Relaxed structures from a DFT study of Ba on Zr's site in ZrO2 (P21/c)

They can include metastable forms and reference structures, such as a clean host or a free molecule. Learned potentials proposed many of the starting structures, and made any amorphous part.

A periodic cell (BaO48Zr23, charge -2), relaxed in r2SCAN:
72
Lattice="6.0144 -5.2253 -5.2696 6.0144 5.2253 -5.2696 3.4302 0 10.5104" pbc="T T T"
O 8.474 0.803 -7.04
Zr 10.277 -0.21 -6.822
Zr 7.354 -2.794 -6.379
Zr 7.319 2.389 -6.399
O 9.132 -1.752 -6.183
O 10.937 1.233 -5.347
O 11.443 -1.26 -5.161
O 6.267 -1.245 -5.175
O 8.065 -3.132 -4.456
O 8.025 1.877 -4.386
Zr 9.833 -2.353 -4.197
Zr 9.89 2.78 -4.185
Zr 6.913 0.216 -3.757
Zr 12.057 0.221 -3.749
O 8.729 -0.717 -3.52
O 5.312 1.261 -2.767
O 10.479 1.36 -2.731
O 5.209 -3.788 -2.622
O 5.885 -1.341 -2.552
O 10.965 -1.313 -2.532
O 5.639 3.689 -2.459
O 2.488 0.818 -1.758
O 7.632 0.829 -1.793
O 12.79 0.845 -1.83
Zr 14.534 -0.218 -1.593
O 7.748 -4.383 -1.529
Zr 4.264 -0.251 -1.542
Zr 9.396 -0.2 -1.541
Zr 6.501 -2.864 -1.112
Zr 6.454 2.351 -1.099
O 8.25 -1.761 -0.864
O 8.241 3.414 -0.891
O 3.054 -1.766 -0.824
O 4.884 1.246 -0.111
O 10.056 1.269 -0.118
O 5.425 -1.288 0.067
O 10.534 -1.256 0.103
O 7.204 1.753 0.842
O 12.381 1.765 0.841
O 7.182 -3.396 0.901
Zr 8.961 -2.39 1.087
Zr 8.954 2.81 1.064
Ba 1.011 0.044 1.434
Zr 6.013 0.19 1.546
Zr 11.208 0.219 1.509
O 12.945 -0.829 1.729
O 7.798 4.379 1.747
O 3.157 -0.79 1.841
O 7.822 -0.816 1.764
O 9.648 -3.887 2.452
O 4.499 1.395 2.532
O 9.614 1.356 2.492
O 10.109 -1.344 2.715
O 10.128 3.87 2.662
O 5.237 -1.367 2.814
O 6.811 0.886 3.453
Zr 8.523 -0.223 3.717
Zr 3.445 -0.22 3.789
Zr 5.592 2.411 4.138
Zr 5.658 -2.836 4.168
O 7.216 3.54 4.41
O 7.37 -1.729 4.454
O 9.081 -3.86 4.96
O 9.188 1.216 5.131
O 9.485 3.747 5.103
O 4.077 1.274 5.172
O 4.532 -1.274 5.373
O 6.363 1.724 6.081
Zr 8.054 2.792 6.324
Zr 8.163 -2.424 6.355
Zr 5.195 0.192 6.794
O 6.943 -0.889 7.066

A periodic cell (BaO48Zr23), relaxed in r2SCAN:
72
Lattice="6.0144 -5.2253 -5.2696 6.0144 5.2253 -5.2696 3.4302 0 10.5104" pbc="T T T"
O 8.434 0.744 -7.015
Zr 10.209 -0.266 -6.786
O 8.994 -1.914 -5.929
O 10.927 1.233 -5.398
O 6.332 -1.33 -5.157
O 11.385 -1.28 -5.138
O 7.995 1.913 -4.404
Zr 9.865 2.748 -4.248
Zr 4.727 -2.433 -4.138
Zr 9.893 -2.34 -4.068
Zr 6.899 0.228 -3.776
Zr 12.071 0.243 -3.795
O 8.715 -0.722 -3.549
O 8.027 -3.065 -2.938
O 5.291 1.288 -2.757
O 10.512 1.37 -2.771
O 5.218 -3.845 -2.639
O 5.817 -1.286 -2.573
O 10.956 -1.303 -2.532
O 5.639 3.745 -2.467
O 8.006 -4.109 -1.869
O 7.661 0.923 -1.87
O 12.871 0.932 -1.945
O 2.419 0.82 -1.712
Zr 9.378 -0.166 -1.557
Zr 14.527 -0.247 -1.625
Zr 4.211 -0.224 -1.541
Zr 6.471 -2.775 -1.215
Zr 6.439 2.364 -1.128
O 3.029 -1.785 -0.867
O 8.191 3.591 -0.936
O 8.156 -1.601 -0.804
O 10.073 1.282 -0.158
O 4.856 1.262 -0.099
O 5.426 -1.312 0.023
O 10.501 -1.268 0.084
O 7.269 -3.561 0.652
O 7.246 1.702 0.741
O 12.433 1.672 0.805
Zr 8.921 -2.388 1.007
Zr 8.95 2.813 1.03
Ba 1.073 -0.013 1.339
Zr 6.033 0.182 1.487
Zr 11.191 0.203 1.491
O 3.286 -0.721 1.72
O 7.759 -0.905 1.798
O 7.737 4.284 1.785
O 12.834 -0.965 1.87
O 9.618 -3.89 2.385
O 9.615 1.345 2.45
O 4.591 1.389 2.524
O 10.104 3.869 2.638
O 10.057 -1.343 2.662
O 5.262 -1.349 2.851
O 6.869 0.944 3.401
Zr 3.626 -0.293 3.718
Zr 8.49 -0.223 3.709
Zr 10.655 -2.765 3.968
Zr 10.73 2.371 4.084
Zr 5.701 -2.865 4.162
Zr 5.624 2.416 4.15
O 7.385 -1.721 4.498
O 7.151 3.651 4.494
O 9.181 -3.857 4.948
O 4.101 1.231 5.115
O 9.179 1.17 5.132
O 9.448 3.706 5.075
O 4.557 -1.316 5.364
O 6.373 1.693 6.063
Zr 8.038 2.794 6.338
Zr 5.185 0.174 6.772
O 6.909 -0.903 7.073

A periodic cell (BaO48Zr23, charge +2), relaxed in r2SCAN:
72
Lattice="6.0144 -5.2253 -5.2696 6.0144 5.2253 -5.2696 3.4302 0 10.5104" pbc="T T T"
O 8.627 0.949 -7.124
Zr 10.276 -0.348 -6.929
Zr 7.358 -2.741 -6.27
O 9.098 -1.695 -6.135
O 11.042 1.24 -5.7
O 6.158 -1.239 -5.165
O 11.417 -1.25 -5.178
Zr 9.915 2.467 -4.548
O 8.04 -3.132 -4.402
O 8.009 1.83 -4.433
Zr 9.828 -2.327 -4.148
Zr 12.14 0.186 -3.788
O 5.458 -4.062 -3.716
Zr 6.885 0.2 -3.742
O 8.699 -0.712 -3.501
O 10.552 1.386 -2.86
O 5.299 1.233 -2.754
O 5.762 -1.48 -2.539
O 10.974 -1.308 -2.535
O 5.732 3.712 -2.546
O 7.617 0.828 -1.804
O 12.774 0.818 -1.807
O 2.474 0.878 -1.671
O 7.659 -4.379 -1.618
Zr 9.419 -0.159 -1.567
Zr 14.487 -0.307 -1.541
Zr 4.261 -0.211 -1.509
Zr 6.688 -2.733 -1.102
Zr 11.64 2.319 -1.116
Zr 6.47 2.379 -1.113
O 8.212 3.486 -0.869
O 8.323 -1.7 -0.794
O 2.937 -1.644 -0.73
O 10.026 1.302 -0.17
O 4.86 1.281 -0.084
O 5.408 -1.293 0.077
O 10.54 -1.23 0.134
O 7.206 1.784 0.814
O 12.311 1.788 0.775
O 7.189 -3.377 0.901
Zr 8.975 2.812 1.066
Zr 8.969 -2.33 1.211
Ba 1.588 -0.241 1.321
Zr 11.206 0.217 1.51
Zr 6.02 0.301 1.504
O 12.881 -0.919 1.75
O 7.748 -0.801 1.783
O 7.814 4.371 1.778
O 3.782 -1.211 2.179
O 9.613 1.338 2.481
O 4.37 1.369 2.586
O 9.557 -3.837 2.705
O 10.08 3.865 2.707
O 10.096 -1.288 2.764
O 5.078 -1.174 2.893
O 6.758 0.938 3.408
Zr 8.47 -0.167 3.695
Zr 3.374 -0.093 4.021
Zr 10.682 2.371 4.074
Zr 5.546 2.427 4.188
O 7.253 -1.682 4.399
O 7.213 3.486 4.421
O 9.179 1.227 5.114
O 9.495 3.774 5.162
O 9.013 -3.978 5.29
O 3.985 1.343 5.332
O 4.502 -1.21 5.446
O 6.344 1.686 6.082
Zr 7.974 -2.254 6.297
Zr 8.063 2.766 6.317
Zr 5.136 0.265 6.925
O 6.829 -0.855 7.167

A periodic cell (BaO48Zr23, charge -1, atomic moments summing to 0.9 μB), relaxed in r2SCAN:
72
Lattice="6.0144 -5.2253 -5.2696 6.0144 5.2253 -5.2696 3.4302 0 10.5104" pbc="T T T"
O 8.488 0.823 -7.048
Zr 10.288 -0.228 -6.865
Zr 7.35 -2.785 -6.368
O 9.126 -1.746 -6.188
O 10.939 1.22 -5.381
O 6.229 -1.254 -5.183
O 11.446 -1.256 -5.177
O 8.055 -3.109 -4.436
O 7.998 1.901 -4.375
Zr 9.882 2.655 -4.293
Zr 9.825 -2.324 -4.196
Zr 6.888 0.201 -3.758
Zr 12.077 0.208 -3.751
O 8.729 -0.682 -3.535
O 5.302 1.256 -2.768
O 5.261 -3.824 -2.657
O 10.491 1.387 -2.737
O 5.887 -1.351 -2.56
O 10.965 -1.287 -2.536
O 5.667 3.697 -2.494
O 7.621 0.829 -1.796
O 12.789 0.849 -1.83
O 2.49 0.818 -1.739
Zr 14.538 -0.215 -1.578
O 7.75 -4.4 -1.544
Zr 4.267 -0.256 -1.547
Zr 9.382 -0.198 -1.547
Zr 6.52 -2.863 -1.139
Zr 6.452 2.361 -1.112
O 8.257 -1.769 -0.875
O 8.25 3.423 -0.905
O 3.011 -1.744 -0.8
O 4.875 1.254 -0.112
O 10.047 1.263 -0.118
O 5.415 -1.305 0.055
O 10.521 -1.257 0.109
O 12.378 1.741 0.822
O 7.198 1.765 0.827
O 7.174 -3.4 0.887
Zr 8.945 -2.383 1.102
Zr 8.948 2.809 1.069
Ba 1.158 -0.018 1.403
Zr 5.993 0.238 1.513
Zr 11.194 0.204 1.52
O 12.926 -0.847 1.729
O 7.807 4.386 1.741
O 7.77 -0.824 1.763
O 3.372 -0.801 1.863
O 9.646 -3.88 2.473
O 9.595 1.348 2.489
O 4.476 1.426 2.546
O 10.081 -1.334 2.718
O 10.117 3.867 2.673
O 5.145 -1.29 2.835
O 6.783 0.893 3.434
Zr 8.487 -0.224 3.71
Zr 3.445 -0.175 3.891
Zr 5.585 2.431 4.142
Zr 10.715 2.379 4.095
Zr 5.648 -2.875 4.197
O 7.317 -1.726 4.438
O 7.215 3.54 4.403
O 9.105 -3.89 4.995
O 9.182 1.207 5.123
O 9.476 3.749 5.114
O 4.071 1.286 5.208
O 4.534 -1.272 5.4
O 6.367 1.712 6.073
Zr 8.053 2.792 6.322
Zr 8.17 -2.456 6.353
Zr 5.211 0.197 6.827
O 6.938 -0.918 7.085

A periodic cell (BaO48Zr23, charge +1, atomic moments summing to 0.9 μB), relaxed in r2SCAN:
72
Lattice="6.0144 -5.2253 -5.2696 6.0144 5.2253 -5.2696 3.4302 0 10.5104" pbc="T T T"
O 8.482 0.798 -7.054
Zr 10.232 -0.293 -6.836
O 8.993 -1.889 -5.932
O 10.948 1.199 -5.436
O 6.297 -1.332 -5.173
O 11.394 -1.287 -5.156
O 7.975 1.874 -4.438
Zr 9.846 2.594 -4.383
Zr 4.739 -2.467 -4.145
Zr 9.896 -2.315 -4.071
Zr 6.872 0.209 -3.782
Zr 12.101 0.227 -3.795
O 8.706 -0.716 -3.547
O 8.024 -3.064 -2.95
O 5.287 1.282 -2.761
O 10.541 1.409 -2.783
O 5.262 -3.872 -2.675
O 5.822 -1.296 -2.583
O 10.958 -1.281 -2.536
O 5.69 3.76 -2.518
O 12.89 0.95 -1.956
O 8.005 -4.127 -1.905
O 7.666 0.944 -1.891
O 2.441 0.841 -1.722
Zr 4.225 -0.237 -1.551
Zr 9.366 -0.16 -1.561
Zr 14.536 -0.238 -1.605
Zr 6.493 -2.78 -1.241
Zr 6.437 2.37 -1.142
O 8.175 3.622 -0.891
O 2.946 -1.709 -0.802
O 8.154 -1.597 -0.806
O 10.069 1.287 -0.16
O 4.843 1.258 -0.104
O 5.401 -1.342 0.01
O 10.493 -1.265 0.085
O 7.282 -3.581 0.625
O 7.246 1.698 0.718
O 12.461 1.613 0.757
Zr 8.913 -2.378 1.018
Zr 8.942 2.811 1.048
Ba 1.252 -0.051 1.264
Zr 6.023 0.222 1.459
Zr 11.188 0.19 1.493
O 7.707 -0.927 1.806
O 7.733 4.274 1.807
O 12.801 -1.021 1.889
O 3.459 -0.881 1.865
O 9.623 -3.883 2.399
O 9.608 1.33 2.444
O 4.558 1.399 2.523
O 10.031 -1.327 2.666
O 10.085 3.866 2.656
O 5.241 -1.235 2.904
O 6.861 0.975 3.357
Zr 8.455 -0.225 3.701
Zr 3.599 -0.243 3.854
Zr 10.663 -2.75 3.963
Zr 5.626 2.434 4.148
Zr 10.685 2.357 4.06
Zr 5.694 -2.906 4.18
O 7.324 -1.701 4.5
O 7.153 3.666 4.503
O 9.23 -3.875 4.973
O 9.167 1.174 5.112
O 9.454 3.721 5.1
O 4.103 1.269 5.151
O 4.557 -1.311 5.4
O 6.402 1.651 6.027
Zr 8.044 2.793 6.329
Zr 5.211 0.182 6.806
O 6.894 -0.963 7.109

A periodic cell (BaO96Zr47, charge -2), relaxed in r2SCAN:
144
Lattice="-4.2916 10.4506 -5.2504 -4.2916 -10.4506 -5.2504 -6.8758 0 10.5295" pbc="T T T"
Ba -7.574 0.039 -9.069
O -8.985 -1.535 -7.679
O -6.947 -4.384 -7.052
Zr -10.35 -0.211 -6.767
O -6.847 0.858 -6.756
Zr -8.133 -2.867 -6.347
Zr -8.11 2.361 -6.336
O -6.362 -1.795 -6.13
O -6.365 3.484 -6.077
O -4.65 -9.075 -5.539
O -4.525 -3.942 -5.37
O -4.537 6.42 -5.366
O -9.696 1.241 -5.293
O -4.48 1.285 -5.325
O -9.197 -1.273 -5.106
O -7.369 -3.48 -4.406
O -7.421 1.828 -4.321
Zr -5.583 -7.655 -4.153
Zr -5.63 -2.397 -4.172
Zr -5.7 8.013 -4.173
Zr -10.769 -2.388 -4.135
Zr -5.636 2.832 -4.148
Zr -8.527 -5.031 -3.722
Zr -3.376 -5 -3.735
Zr -8.55 0.221 -3.707
Zr -3.393 0.234 -3.727
Zr -8.557 5.423 -3.727
Zr -3.391 5.437 -3.74
O -6.791 -6.111 -3.451
O -6.803 -0.846 -3.48
O -6.801 4.38 -3.453
O -11.941 -0.86 -3.415
O -4.98 -3.88 -2.756
O -4.984 6.484 -2.765
O -10.1 -3.887 -2.736
O -10.134 1.342 -2.689
O -4.994 1.343 -2.74
O -5.109 -9.009 -2.6
O -4.424 -6.548 -2.532
O -9.629 -1.354 -2.498
O -4.508 -1.347 -2.532
O -9.611 3.87 -2.512
O -4.484 3.86 -2.521
O -7.787 -4.394 -1.795
O -2.652 -4.356 -1.796
O -7.814 0.828 -1.762
O -2.676 0.869 -1.825
O -7.797 6.085 -1.792
O -12.966 0.832 -1.729
Zr -6.038 -5.474 -1.538
Zr -11.209 -0.231 -1.487
Zr -6.058 -0.216 -1.53
Zr -6.058 4.999 -1.53
Zr -8.952 -2.843 -1.107
Zr -3.867 -2.835 -1.12
Zr -8.977 2.378 -1.074
Zr -3.819 2.401 -1.096
Zr -8.961 7.629 -1.086
O -7.218 -6.998 -0.822
O -7.218 -1.777 -0.849
O -12.407 -1.748 -0.785
O -2.257 -1.679 -0.83
O -7.232 3.451 -0.832
O -2.116 3.512 -0.829
O -7.252 8.711 -0.785
O -10.515 -3.982 -0.111
O -5.427 -3.981 -0.114
O -10.557 1.256 -0.069
O -5.402 1.265 -0.117
O -10.531 6.503 -0.089
O -5.404 6.48 -0.109
O -10.035 -6.497 0.125
O -4.908 -6.504 0.107
O -10.022 -1.292 0.104
O -4.942 -1.266 0.112
O -10.013 3.979 0.121
O -4.919 3.953 0.112
O -8.225 -3.463 0.836
O -3.116 -3.494 0.818
O -8.232 1.742 0.846
O -3.079 1.759 0.828
O -13.389 2.102 0.826
O -8.216 -8.69 0.856
O -13.421 -3.383 0.899
O -8.215 6.975 0.852
Zr -6.472 -7.631 1.116
Zr -11.571 -2.441 1.117
Zr -6.487 -2.391 1.107
Zr -6.495 2.817 1.103
Zr -11.621 2.866 1.104
Zr -9.375 -5.016 1.539
Zr -4.252 0.219 1.516
Zr -9.435 0.19 1.573
Zr -9.391 5.448 1.554
O -7.623 -6.057 1.773
O -2.536 -0.851 1.785
O -7.629 -0.834 1.787
O -7.649 4.363 1.806
O -12.737 4.487 1.782
O -12.281 -0.78 1.857
O -10.961 -3.892 2.538
O -5.814 -3.875 2.515
O -5.823 1.352 2.509
O -10.956 6.594 2.541
O -10.934 1.4 2.58
O -10.48 -6.558 2.748
O -5.328 -1.354 2.738
O -5.329 3.871 2.741
O -10.463 9.117 2.699
O -10.212 -1.378 2.842
O -10.468 3.915 2.771
O -8.624 -4.369 3.461
O -3.545 0.825 3.475
O -8.616 0.877 3.475
O -8.636 6.069 3.49
Zr -6.874 -5.429 3.73
Zr -6.895 -0.213 3.728
Zr -12.076 5.001 3.748
Zr -6.897 4.999 3.731
Zr -12.074 -5.438 3.752
Zr -12.01 -0.211 3.81
Zr -9.814 -8.017 4.164
Zr -9.783 -2.842 4.186
Zr -9.811 2.411 4.177
Zr -4.667 2.389 4.155
Zr -9.856 7.62 4.154
O -8.006 -6.974 4.337
O -8.022 -1.767 4.45
O -8.062 3.473 4.437
O -6.234 1.272 5.135
O -11.146 8.959 5.14
O -10.933 -6.447 5.359
O -10.922 -1.262 5.401
O -5.733 -1.253 5.366
O -10.904 3.935 5.394
O -9.075 -3.439 6.124
O -9.051 1.75 6.103
Zr -7.317 -2.381 6.365
Zr -7.324 2.832 6.368
Zr -5.099 0.218 6.79
O -8.527 -0.855 7.056
O -8.505 4.38 7.055
O -6.66 1.343 7.726
Zr -7.809 -0.219 8.963

A periodic cell (BaO96Zr47), relaxed in r2SCAN:
144
Lattice="-4.2916 10.4506 -5.2504 -4.2916 -10.4506 -5.2504 -6.8758 0 10.5295" pbc="T T T"
O -8.923 -1.472 -7.737
O -6.927 -4.323 -7.084
O -6.591 1.117 -7.06
Zr -10.339 -0.189 -6.792
Zr -8.141 -2.828 -6.377
Zr -8.115 2.481 -6.389
O -6.384 -1.629 -6.164
O -6.443 3.648 -5.954
O -4.556 -9.04 -5.553
O -4.531 -3.961 -5.378
O -4.529 6.422 -5.371
O -4.468 1.239 -5.338
O -9.687 1.28 -5.325
O -9.195 -1.253 -5.136
O -7.342 -3.473 -4.471
O -7.321 1.687 -4.517
O -7.396 6.913 -4.456
Zr -5.599 -7.634 -4.15
Zr -5.636 -2.375 -4.169
Zr -5.712 8.026 -4.176
Zr -10.775 -2.364 -4.149
Zr -5.636 2.84 -4.15
Zr -3.406 5.443 -3.754
Zr -8.529 -5.002 -3.749
Zr -3.388 -4.983 -3.738
Zr -8.548 0.23 -3.735
Zr -3.399 0.236 -3.718
Zr -8.569 5.417 -3.704
O -6.817 -6.112 -3.452
O -6.827 -0.88 -3.452
O -11.953 -0.838 -3.4
O -6.863 4.287 -3.371
O -10.109 -3.878 -2.758
O -4.99 -3.842 -2.765
O -4.99 6.506 -2.767
O -10.135 1.335 -2.69
O -4.981 1.354 -2.737
O -5.038 -9 -2.633
O -4.482 -6.471 -2.521
O -9.639 -1.341 -2.514
O -4.512 -1.317 -2.534
O -9.654 3.86 -2.468
O -4.476 3.887 -2.525
O -2.641 0.913 -1.851
O -7.79 -4.35 -1.837
O -2.634 -4.299 -1.843
O -7.786 0.891 -1.822
O -7.786 6.107 -1.805
O -13.016 0.851 -1.651
Zr -6.077 -5.439 -1.532
Zr -11.225 -0.209 -1.48
Zr -6.064 -0.213 -1.527
Zr -6.062 5 -1.523
Zr -8.955 -2.814 -1.128
Zr -3.875 -2.826 -1.123
Zr -8.976 2.37 -1.061
Zr -3.818 2.412 -1.107
Zr -8.966 7.618 -1.095
O -7.252 -6.94 -0.778
O -7.231 -1.753 -0.83
O -12.41 -1.745 -0.802
O -2.282 -1.647 -0.817
O -7.268 3.484 -0.788
O -2.104 3.537 -0.832
O -7.255 8.736 -0.79
O -12.453 3.347 -0.629
O -10.512 -3.966 -0.138
O -5.431 -3.976 -0.108
O -5.388 1.277 -0.124
O -10.528 6.466 -0.09
O -5.392 6.508 -0.124
O -10.595 1.269 -0.035
O -10.037 -6.483 0.106
O -4.911 -6.514 0.119
O -10.01 -1.292 0.088
O -4.946 -1.267 0.112
O -4.921 3.964 0.101
O -10.071 3.944 0.176
O -8.216 -8.71 0.847
O -8.209 -3.502 0.831
O -8.22 1.717 0.831
O -3.045 1.738 0.791
O -8.218 6.989 0.85
O -13.427 -3.36 0.891
Zr -6.481 -7.651 1.119
Zr -11.574 -2.468 1.075
Zr -6.476 -2.408 1.115
Zr -6.485 2.822 1.101
Zr -11.557 2.874 1.26
Ba -14.367 0.034 1.353
Zr -9.365 -5.017 1.516
Zr -9.396 0.172 1.548
Zr -4.248 0.221 1.504
Zr -9.374 5.464 1.554
O -7.622 -0.859 1.787
O -2.54 -0.861 1.795
O -12.181 -0.73 1.785
O -7.657 4.357 1.806
O -12.765 4.454 1.781
O -7.706 -6.18 1.905
O -13.407 2.173 2.435
O -10.938 -3.897 2.514
O -5.854 -3.925 2.538
O -5.815 1.341 2.497
O -10.952 6.592 2.535
O -10.847 1.382 2.595
O -10.529 -6.551 2.699
O -5.315 -1.374 2.73
O -5.325 3.875 2.723
O -10.48 3.905 2.783
O -10.195 -1.383 2.877
O -3.512 0.876 3.439
O -8.652 -4.459 3.497
O -8.597 0.854 3.482
O -8.636 6.066 3.485
Zr -12.107 -5.41 3.737
Zr -6.885 -0.223 3.719
Zr -6.88 5.012 3.708
Zr -6.932 -5.513 3.797
Zr -11.817 -0.295 3.774
Zr -12.093 5.027 3.758
Zr -9.938 -7.975 4.005
Zr -4.669 2.392 4.143
Zr -9.854 7.62 4.14
Zr -9.752 -2.889 4.194
Zr -9.782 2.394 4.195
O -7.999 -1.807 4.435
O -8.056 3.476 4.414
O -6.227 1.272 5.113
O -11.16 8.961 5.125
O -10.885 -6.498 5.369
O -10.879 -1.312 5.411
O -5.731 -1.257 5.366
O -10.912 3.91 5.39
O -9.056 -3.467 6.107
O -9.043 1.741 6.088
Zr -7.345 2.847 6.316
Zr -7.309 -2.392 6.358
Zr -5.109 0.205 6.773
O -8.524 4.394 7.036
O -8.535 -0.877 7.063
O -6.673 1.358 7.682
O -6.178 -1.325 7.946
Zr -7.826 -0.237 8.945

A periodic cell (BaO96Zr47, charge +2), relaxed in r2SCAN:
144
Lattice="-4.2916 10.4506 -5.2504 -4.2916 -10.4506 -5.2504 -6.8758 0 10.5295" pbc="T T T"
O -8.87 -1.459 -7.723
O -6.905 -4.351 -7.06
Zr -10.375 -0.346 -6.769
O -6.927 0.855 -6.84
Zr -8.111 -2.851 -6.34
Zr -7.987 2.454 -6.274
O -6.379 -1.734 -6.078
O -6.3 3.493 -6.008
O -9.625 1.275 -5.537
O -4.523 -3.944 -5.366
O -4.52 6.432 -5.37
O -4.647 -9.202 -5.277
O -4.489 1.329 -5.235
O -9.217 -1.28 -5.109
O -7.377 -3.464 -4.396
O -7.378 6.942 -4.424
O -7.383 1.837 -4.306
Zr -5.703 -7.499 -4.246
Zr -5.661 8.03 -4.153
Zr -10.765 -2.414 -4.106
Zr -5.625 -2.428 -4.123
Zr -5.597 2.873 -4.062
O -4.787 -9.308 -3.786
Zr -8.56 -5.004 -3.717
Zr -3.362 -5.035 -3.707
Zr -8.506 0.205 -3.749
Zr -3.37 0.223 -3.657
Zr -8.538 5.438 -3.713
Zr -3.397 5.426 -3.716
O -6.771 -0.831 -3.477
O -6.814 -6.037 -3.44
O -11.97 -0.907 -3.377
O -6.78 4.4 -3.427
O -10.105 1.306 -2.774
O -10.106 -3.894 -2.723
O -4.959 -3.937 -2.737
O -4.968 1.35 -2.682
O -4.967 6.515 -2.741
O -4.522 -6.731 -2.523
O -9.603 -1.363 -2.511
O -4.511 -1.375 -2.484
O -9.581 3.851 -2.512
O -4.453 3.888 -2.501
O -7.783 -4.401 -1.777
O -2.656 -4.409 -1.782
O -7.819 0.798 -1.764
O -2.644 0.861 -1.774
O -7.806 6.088 -1.761
O -12.932 0.832 -1.721
Zr -6.052 -5.476 -1.508
Zr -11.156 -0.233 -1.521
Zr -6.044 -0.221 -1.502
Zr -6.062 5.028 -1.505
Zr -3.867 -2.865 -1.086
Zr -8.885 -2.836 -1.12
Zr -8.932 2.383 -1.111
Zr -3.843 2.393 -1.088
Zr -8.987 7.621 -1.076
O -12.276 3.466 -0.893
O -2.094 3.516 -0.889
O -7.232 -6.989 -0.811
O -7.191 -1.787 -0.838
O -2.225 -1.731 -0.807
O -7.196 3.434 -0.839
O -7.266 8.715 -0.757
O -12.465 -1.68 -0.722
O -10.448 -4.092 -0.157
O -5.429 -3.982 -0.089
O -10.533 1.246 -0.092
O -5.412 1.258 -0.088
O -10.54 6.501 -0.082
O -5.401 6.501 -0.1
O -10.021 -6.553 0.136
O -4.878 -6.489 0.113
O -10.052 -1.349 0.112
O -4.93 -1.273 0.143
O -9.997 3.974 0.122
O -4.91 3.968 0.115
O -8.18 -8.751 0.842
O -8.226 -3.47 0.849
Zr -11.556 -2.766 0.835
O -8.214 1.763 0.838
O -3.117 1.8 0.818
O -13.361 2.028 0.835
O -13.465 -3.341 0.907
O -8.222 6.97 0.858
Zr -6.439 -7.659 1.074
Zr -6.484 -2.396 1.13
Zr -6.452 2.805 1.104
Zr -11.595 2.86 1.125
Ba -13.855 -0.27 1.357
Zr -9.296 -5.088 1.543
Zr -4.244 0.215 1.537
Zr -9.381 0.261 1.512
Zr -9.368 5.435 1.551
O -7.572 -6.099 1.785
O -7.675 -0.857 1.806
O -2.571 -0.926 1.832
O -7.64 4.343 1.804
O -12.755 4.422 1.824
O -11.631 -1.22 2.267
O -10.886 -3.856 2.517
O -5.814 -3.881 2.536
O -10.961 6.564 2.533
O -11.023 1.347 2.587
O -5.82 1.323 2.552
O -5.312 3.839 2.737
O -10.487 9.087 2.702
O -10.451 -6.558 2.752
O -5.357 -1.346 2.767
O -10.445 3.89 2.781
O -10.321 -1.2 2.925
O -8.642 0.891 3.442
O -3.43 0.89 3.413
O -8.603 -4.412 3.487
O -8.604 6.086 3.517
Zr -12.04 -5.412 3.711
Zr -6.821 -5.445 3.742
Zr -6.919 -0.207 3.745
Zr -6.89 4.912 3.699
Zr -12.039 5.008 3.757
Zr -12.078 -0.101 4.06
Zr -9.9 7.598 4.114
Zr -9.728 -7.993 4.211
Zr -9.774 -2.933 4.226
Zr -9.8 2.41 4.196
Zr -4.655 2.355 4.18
O -8.127 -1.735 4.457
O -8.056 3.435 4.454
O -6.243 1.247 5.204
O -11.097 8.997 5.185
O -10.929 -6.454 5.354
O -5.775 -1.266 5.377
O -10.872 3.941 5.419
O -10.938 -1.255 5.475
O -9.065 -3.516 6.101
O -9.035 1.72 6.125
Zr -7.315 -2.403 6.353
Zr -7.31 2.808 6.408
Zr -5.104 0.212 6.841
O -8.457 4.434 7.018
O -8.551 -0.927 7.106
O -6.69 1.34 7.894
Zr -7.831 -0.314 8.978
